Relaxed structures: Au2AgAlTe4

In Au2AgAlTe4, one Au atom in 8 was replaced by Mn or Bi. All runs used one cell of 32 atoms, in which the atoms and the lattice relaxed.

Mn substituting for Au in Au2AgAlTe4 (I-42m), 1 in 8, spin-polarized, relaxed in r2SCAN:
{"group": "I-4", "cell": {"a": 8.819, "c": 25.011}, "sites": [["Ag", "8g", 0.2449, 0.7479, 0.6254], ["Al", "8g", 0.2479, 0.2519, 0.1246], ["Au", "2a", 0, 0, 0], ["Au", "2b", 0, 0, 0.5], ["Au", "2c", 0, 0.5, 0.25], ["Au", "4e", 0, 0, 0.2466], ["Au", "4f", 0, 0.5, 0.5], ["Mn", "2d", 0, 0.5, 0.75], ["Te", "8g", 0.0043, 0.2523, 0.1861], ["Te", "8g", 0.0054, 0.7498, 0.4373], ["Te", "8g", 0.0085, 0.7504, 0.9369], ["Te", "8g", 0.0132, 0.2489, 0.6877]]}

Mn substituting for Au in Au2AgAlTe4 (I-42m), 1 in 8, spin-polarized, relaxed in PBEsol:
{"group": "I-4", "cell": {"a": 8.703, "c": 24.923}, "sites": [["Ag", "8g", 0.244, 0.7476, 0.6259], ["Al", "8g", 0.2478, 0.2502, 0.1247], ["Au", "2a", 0, 0, 0], ["Au", "2b", 0, 0, 0.5], ["Au", "2c", 0, 0.5, 0.25], ["Au", "4e", 0, 0, 0.2479], ["Au", "4f", 0, 0.5, 0.0009], ["Mn", "2d", 0, 0.5, 0.75], ["Te", "8g", 0.0018, 0.2516, 0.1865], ["Te", "8g", 0.0028, 0.7509, 0.4367], ["Te", "8g", 0.0051, 0.7495, 0.9374], ["Te", "8g", 0.0107, 0.253, 0.689]]}

Bi substituting for Au in Au2AgAlTe4 (I-42m), 1 in 8, relaxed in r2SCAN:
{"group": "I-4", "cell": {"a": 8.897, "c": 25.168}, "sites": [["Ag", "8g", 0.2474, 0.2516, 0.8763], ["Al", "8g", 0.2384, 0.2546, 0.1215], ["Au", "2a", 0, 0, 0], ["Au", "2b", 0, 0, 0.5], ["Au", "2c", 0, 0.5, 0.25], ["Au", "4e", 0, 0, 0.2418], ["Au", "4f", 0, 0.5, 0.5017], ["Bi", "2d", 0, 0.5, 0.75], ["Te", "8g", 0.0032, 0.2553, 0.1855], ["Te", "8g", 0.0039, 0.7479, 0.4392], ["Te", "8g", 0.0097, 0.7517, 0.9373], ["Te", "8g", 0.0157, 0.2247, 0.6815]]}

Bi substituting for Au in Au2AgAlTe4 (I-42m), 1 in 8, relaxed in PBEsol:
{"group": "I-4", "cell": {"a": 8.797, "c": 25.062}, "sites": [["Ag", "8g", 0.2472, 0.2519, 0.876], ["Al", "8g", 0.2374, 0.2541, 0.1213], ["Au", "2a", 0, 0, 0], ["Au", "2b", 0, 0, 0.5], ["Au", "2c", 0, 0.5, 0.25], ["Au", "4e", 0, 0, 0.2428], ["Au", "4f", 0, 0.5, 0.5014], ["Bi", "2d", 0, 0.5, 0.75], ["Te", "8g", 0.0005, 0.2551, 0.1859], ["Te", "8g", 0.0007, 0.7484, 0.4391], ["Te", "8g", 0.0063, 0.7514, 0.9376], ["Te", "8g", 0.0135, 0.2235, 0.6813]]}
